Relaxed structures: MgSc2S4

Biaxial strain was applied to MgSc2S4 in the (001) plane. Positive strain is tensile. The atoms and the rest of the lattice relaxed, so that the only stress is the imposed one.

MgSc2S4 (Fd-3m), -3% biaxial strain in the (001) plane, relaxed in PBEsol (VASP):
{"group": "I4_1/amd", "origin": 2, "cell": {"a": 7.259, "c": 10.988}, "sites": [["Mg", "4b", 0, 0.25, 0.375], ["S", "16h", 0, 0.0063, 0.7659], ["Sc", "8c", 0, 0, 0]]}

MgSc2S4 (Fd-3m), -1.5% biaxial strain in the (001) plane, relaxed in PBEsol (VASP):
{"group": "I4_1/amd", "origin": 2, "cell": {"a": 7.371, "c": 10.795}, "sites": [["Mg", "4b", 0, 0.25, 0.375], ["S", "16h", 0, 0.0111, 0.7621], ["Sc", "8c", 0, 0, 0]]}

MgSc2S4 (Fd-3m), +1.5% biaxial strain in the (001) plane, relaxed in PBEsol (VASP):
{"group": "I4_1/amd", "origin": 2, "cell": {"a": 7.596, "c": 10.353}, "sites": [["Mg", "4b", 0, 0.25, 0.375], ["S", "16h", 0, 0.0207, 0.7533], ["Sc", "8c", 0, 0, 0]]}

MgSc2S4 (Fd-3m), +3% biaxial strain in the (001) plane, relaxed in PBEsol (VASP):
{"group": "I4_1/amd", "origin": 2, "cell": {"a": 7.708, "c": 10.093}, "sites": [["Mg", "4b", 0, 0.25, 0.375], ["S", "16h", 0, 0.0256, 0.7479], ["Sc", "8c", 0, 0, 0]]}

MgSc2S4 (Fd-3m), +3% biaxial strain in the (001) plane, other dimensions held, relaxed in PBEsol (VASP):
{"group": "I4_1/amd", "origin": 2, "cell": {"a": 7.708, "c": 10.584}, "sites": [["Mg", "4b", 0, 0.25, 0.375], ["S", "16h", 0, 0.0211, 0.7555], ["Sc", "8c", 0, 0, 0]]}
